Relaxed structures: CdZn4S2Se3

Biaxial strain was applied to CdZn4S2Se3 in the (100) plane. Positive strain is tensile. Indices refer to the conventional cell of the ordered crystal (Imm2). On the tetragonal axes of the simpler crystal in which S and Se aren't told apart, (100) is of the type {100}. The atoms and the rest of the lattice relaxed, so that the only stress is the imposed one.

CdZn4S2Se3 (Imm2), relaxed in PBEsol (our DFT code):
{"group": "Imm2", "cell": {"a": 3.95, "b": 3.967, "c": 28.208}, "sites": [["Cd", "2a", 0, 0, 0.4957], ["S", "2b", 0, 0.5, 0.2512], ["S", "2b", 0, 0.5, 0.4411], ["Se", "2b", 0, 0.5, 0.0558], ["Se", "2b", 0, 0.5, 0.6559], ["Se", "2b", 0, 0.5, 0.8463], ["Zn", "2a", 0, 0, 0.1056], ["Zn", "2a", 0, 0, 0.296], ["Zn", "2a", 0, 0, 0.7061], ["Zn", "2a", 0, 0, 0.8963]]}

CdZn4S2Se3 (Imm2), relaxed in PBEsol+D3(BJ) (SIESTA):
{"group": "Imm2", "cell": {"a": 3.909, "b": 3.935, "c": 27.881}, "sites": [["Cd", "2a", 0, 0, 0.4953], ["S", "2b", 0, 0.5, 0.2513], ["S", "2b", 0, 0.5, 0.441], ["Se", "2b", 0, 0.5, 0.0558], ["Se", "2b", 0, 0.5, 0.6563], ["Se", "2b", 0, 0.5, 0.8461], ["Zn", "2a", 0, 0, 0.1055], ["Zn", "2a", 0, 0, 0.2952], ["Zn", "2a", 0, 0, 0.7068], ["Zn", "2a", 0, 0, 0.8967]]}

CdZn4S2Se3 (Imm2), -1% biaxial strain in the (100) plane, relaxed in HSE06 (our DFT code):
{"group": "Imm2", "cell": {"a": 3.975, "b": 4.031, "c": 28.24}, "sites": [["Cd", "2b", 0, 0.5, 0.5038], ["S", "2a", 0, 0, 0.0589], ["S", "2a", 0, 0, 0.2492], ["Se", "2a", 0, 0, 0.4448], ["Se", "2a", 0, 0, 0.6539], ["Se", "2a", 0, 0, 0.8445], ["Zn", "2b", 0, 0.5, 0.1033], ["Zn", "2b", 0, 0.5, 0.2938], ["Zn", "2b", 0, 0.5, 0.7036], ["Zn", "2b", 0, 0.5, 0.8943]]}

CdZn4S2Se3 (Imm2), -1% biaxial strain in the (100) plane, relaxed in PBEsol (our DFT code):
{"group": "Imm2", "cell": {"a": 3.927, "b": 3.983, "c": 27.926}, "sites": [["Cd", "2a", 0, 0, 0.5039], ["S", "2b", 0, 0.5, 0.0594], ["S", "2b", 0, 0.5, 0.2492], ["Se", "2b", 0, 0.5, 0.4445], ["Se", "2b", 0, 0.5, 0.6541], ["Se", "2b", 0, 0.5, 0.8443], ["Zn", "2a", 0, 0, 0.1034], ["Zn", "2a", 0, 0, 0.2935], ["Zn", "2a", 0, 0, 0.7037], ["Zn", "2a", 0, 0, 0.894]]}

CdZn4S2Se3 (Imm2), -1% biaxial strain in the (100) plane, relaxed in r2SCAN (our DFT code):
{"group": "Imm2", "cell": {"a": 3.952, "b": 4.006, "c": 28.128}, "sites": [["Cd", "2a", 0, 0, 0.5038], ["S", "2b", 0, 0.5, 0.0595], ["S", "2b", 0, 0.5, 0.2492], ["Se", "2b", 0, 0.5, 0.4442], ["Se", "2b", 0, 0.5, 0.6542], ["Se", "2b", 0, 0.5, 0.8442], ["Zn", "2a", 0, 0, 0.1037], ["Zn", "2a", 0, 0, 0.2936], ["Zn", "2a", 0, 0, 0.7037], ["Zn", "2a", 0, 0, 0.8938]]}

CdZn4S2Se3 (Imm2), -1% biaxial strain in the (100) plane, relaxed in PBEsol+D3(BJ) (SIESTA):
{"group": "Imm2", "cell": {"a": 3.896, "b": 3.949, "c": 27.601}, "sites": [["Cd", "2a", 0, 0, 0.5043], ["S", "2b", 0, 0.5, 0.0596], ["S", "2b", 0, 0.5, 0.2492], ["Se", "2b", 0, 0.5, 0.4446], ["Se", "2b", 0, 0.5, 0.6543], ["Se", "2b", 0, 0.5, 0.8441], ["Zn", "2a", 0, 0, 0.1029], ["Zn", "2a", 0, 0, 0.2928], ["Zn", "2a", 0, 0, 0.7043], ["Zn", "2a", 0, 0, 0.894]]}

CdZn4S2Se3 (Imm2), -2% biaxial strain in the (100) plane, relaxed in HSE06 (our DFT code):
{"group": "Imm2", "cell": {"a": 3.935, "b": 4.065, "c": 27.955}, "sites": [["Cd", "2b", 0, 0.5, 0.5034], ["S", "2a", 0, 0, 0.0593], ["S", "2a", 0, 0, 0.2495], ["Se", "2a", 0, 0, 0.4451], ["Se", "2a", 0, 0, 0.6543], ["Se", "2a", 0, 0, 0.8448], ["Zn", "2b", 0, 0.5, 0.103], ["Zn", "2b", 0, 0.5, 0.2934], ["Zn", "2b", 0, 0.5, 0.7033], ["Zn", "2b", 0, 0.5, 0.8939]]}

CdZn4S2Se3 (Imm2), -2% biaxial strain in the (100) plane, relaxed in PBEsol (our DFT code):
{"group": "Imm2", "cell": {"a": 3.888, "b": 4.018, "c": 27.644}, "sites": [["Cd", "2a", 0, 0, 0.5035], ["S", "2b", 0, 0.5, 0.0598], ["S", "2b", 0, 0.5, 0.2495], ["Se", "2b", 0, 0.5, 0.4448], ["Se", "2b", 0, 0.5, 0.6545], ["Se", "2b", 0, 0.5, 0.8446], ["Zn", "2a", 0, 0, 0.103], ["Zn", "2a", 0, 0, 0.2931], ["Zn", "2a", 0, 0, 0.7034], ["Zn", "2a", 0, 0, 0.8936]]}

CdZn4S2Se3 (Imm2), -2% biaxial strain in the (100) plane, relaxed in r2SCAN (our DFT code):
{"group": "Imm2", "cell": {"a": 3.912, "b": 4.041, "c": 27.844}, "sites": [["Cd", "2b", 0, 0.5, 0.5034], ["S", "2a", 0, 0, 0.06], ["S", "2a", 0, 0, 0.2495], ["Se", "2a", 0, 0, 0.4445], ["Se", "2a", 0, 0, 0.6546], ["Se", "2a", 0, 0, 0.8445], ["Zn", "2b", 0, 0.5, 0.1033], ["Zn", "2b", 0, 0.5, 0.2932], ["Zn", "2b", 0, 0.5, 0.7035], ["Zn", "2b", 0, 0.5, 0.8934]]}

CdZn4S2Se3 (Imm2), -2% biaxial strain in the (100) plane, relaxed in PBEsol+D3(BJ) (SIESTA):
{"group": "Imm2", "cell": {"a": 3.856, "b": 3.991, "c": 27.322}, "sites": [["Cd", "2a", 0, 0, 0.5039], ["S", "2b", 0, 0.5, 0.0602], ["S", "2b", 0, 0.5, 0.2496], ["Se", "2b", 0, 0.5, 0.445], ["Se", "2b", 0, 0.5, 0.6548], ["Se", "2b", 0, 0.5, 0.8444], ["Zn", "2a", 0, 0, 0.1025], ["Zn", "2a", 0, 0, 0.2921], ["Zn", "2a", 0, 0, 0.7039], ["Zn", "2a", 0, 0, 0.8934]]}

CdZn4S2Se3 (Imm2), -3% biaxial strain in the (100) plane, relaxed in HSE06 (our DFT code):
{"group": "Imm2", "cell": {"a": 3.895, "b": 4.101, "c": 27.67}, "sites": [["Cd", "2a", 0, 0, 0.503], ["S", "2b", 0, 0.5, 0.0598], ["S", "2b", 0, 0.5, 0.2499], ["Se", "2b", 0, 0.5, 0.4454], ["Se", "2b", 0, 0.5, 0.6548], ["Se", "2b", 0, 0.5, 0.8452], ["Zn", "2a", 0, 0, 0.1026], ["Zn", "2a", 0, 0, 0.2929], ["Zn", "2a", 0, 0, 0.703], ["Zn", "2a", 0, 0, 0.8934]]}

CdZn4S2Se3 (Imm2), -3% biaxial strain in the (100) plane, relaxed in PBEsol (our DFT code):
{"group": "Imm2", "cell": {"a": 3.848, "b": 4.056, "c": 27.362}, "sites": [["Cd", "2a", 0, 0, 0.5031], ["S", "2b", 0, 0.5, 0.0604], ["S", "2b", 0, 0.5, 0.2499], ["Se", "2b", 0, 0.5, 0.4452], ["Se", "2b", 0, 0.5, 0.655], ["Se", "2b", 0, 0.5, 0.845], ["Zn", "2a", 0, 0, 0.1027], ["Zn", "2a", 0, 0, 0.2926], ["Zn", "2a", 0, 0, 0.7031], ["Zn", "2a", 0, 0, 0.8931]]}

CdZn4S2Se3 (Imm2), -3% biaxial strain in the (100) plane, relaxed in r2SCAN (our DFT code):
{"group": "Imm2", "cell": {"a": 3.872, "b": 4.078, "c": 27.559}, "sites": [["Cd", "2a", 0, 0, 0.503], ["S", "2b", 0, 0.5, 0.0605], ["S", "2b", 0, 0.5, 0.2499], ["Se", "2b", 0, 0.5, 0.4449], ["Se", "2b", 0, 0.5, 0.6551], ["Se", "2b", 0, 0.5, 0.8449], ["Zn", "2a", 0, 0, 0.103], ["Zn", "2a", 0, 0, 0.2927], ["Zn", "2a", 0, 0, 0.7031], ["Zn", "2a", 0, 0, 0.8929]]}

CdZn4S2Se3 (Imm2), -3% biaxial strain in the (100) plane, relaxed in PBEsol+D3(BJ) (SIESTA):
{"group": "Imm2", "cell": {"a": 3.817, "b": 4.035, "c": 27.043}, "sites": [["Cd", "2b", 0, 0.5, 0.5035], ["S", "2a", 0, 0, 0.0609], ["S", "2a", 0, 0, 0.2502], ["Se", "2a", 0, 0, 0.4455], ["Se", "2a", 0, 0, 0.6554], ["Se", "2a", 0, 0, 0.8448], ["Zn", "2b", 0, 0.5, 0.102], ["Zn", "2b", 0, 0.5, 0.2915], ["Zn", "2b", 0, 0.5, 0.7035], ["Zn", "2b", 0, 0.5, 0.8928]]}

CdZn4S2Se3 (Imm2), -3% biaxial strain in the (100) plane, other dimensions held, relaxed in HSE06 (our DFT code):
{"group": "Imm2", "cell": {"a": 3.895, "b": 3.999, "c": 27.67}, "sites": [["Cd", "2b", 0, 0.5, 0.5035], ["S", "2a", 0, 0, 0.0594], ["S", "2a", 0, 0, 0.2495], ["Se", "2a", 0, 0, 0.4449], ["Se", "2a", 0, 0, 0.6543], ["Se", "2a", 0, 0, 0.8447], ["Zn", "2b", 0, 0.5, 0.1031], ["Zn", "2b", 0, 0.5, 0.2934], ["Zn", "2b", 0, 0.5, 0.7034], ["Zn", "2b", 0, 0.5, 0.8938]]}

CdZn4S2Se3 (Imm2), -3% biaxial strain in the (100) plane, other dimensions held, relaxed in PBEsol (our DFT code):
{"group": "Imm2", "cell": {"a": 3.848, "b": 3.95, "c": 27.362}, "sites": [["Cd", "2b", 0, 0.5, 0.5037], ["S", "2a", 0, 0, 0.0599], ["S", "2a", 0, 0, 0.2495], ["Se", "2a", 0, 0, 0.4446], ["Se", "2a", 0, 0, 0.6545], ["Se", "2a", 0, 0, 0.8445], ["Zn", "2b", 0, 0.5, 0.1031], ["Zn", "2b", 0, 0.5, 0.2931], ["Zn", "2b", 0, 0.5, 0.7036], ["Zn", "2b", 0, 0.5, 0.8936]]}

CdZn4S2Se3 (Imm2), -3% biaxial strain in the (100) plane, other dimensions held, relaxed in r2SCAN (our DFT code):
{"group": "Imm2", "cell": {"a": 3.872, "b": 3.974, "c": 27.559}, "sites": [["Cd", "2a", 0, 0, 0.5036], ["S", "2b", 0, 0.5, 0.06], ["S", "2b", 0, 0.5, 0.2495], ["Se", "2b", 0, 0.5, 0.4444], ["Se", "2b", 0, 0.5, 0.6546], ["Se", "2b", 0, 0.5, 0.8444], ["Zn", "2a", 0, 0, 0.1034], ["Zn", "2a", 0, 0, 0.2931], ["Zn", "2a", 0, 0, 0.7036], ["Zn", "2a", 0, 0, 0.8934]]}

CdZn4S2Se3 (Imm2), -3% biaxial strain in the (100) plane, other dimensions held, relaxed in PBEsol+D3(BJ) (SIESTA):
{"group": "Imm2", "cell": {"a": 3.817, "b": 3.909, "c": 27.043}, "sites": [["Cd", "2a", 0, 0, 0.5041], ["S", "2b", 0, 0.5, 0.0601], ["S", "2b", 0, 0.5, 0.2494], ["Se", "2b", 0, 0.5, 0.4448], ["Se", "2b", 0, 0.5, 0.6546], ["Se", "2b", 0, 0.5, 0.8442], ["Zn", "2a", 0, 0, 0.1026], ["Zn", "2a", 0, 0, 0.2922], ["Zn", "2a", 0, 0, 0.7042], ["Zn", "2a", 0, 0, 0.8936]]}
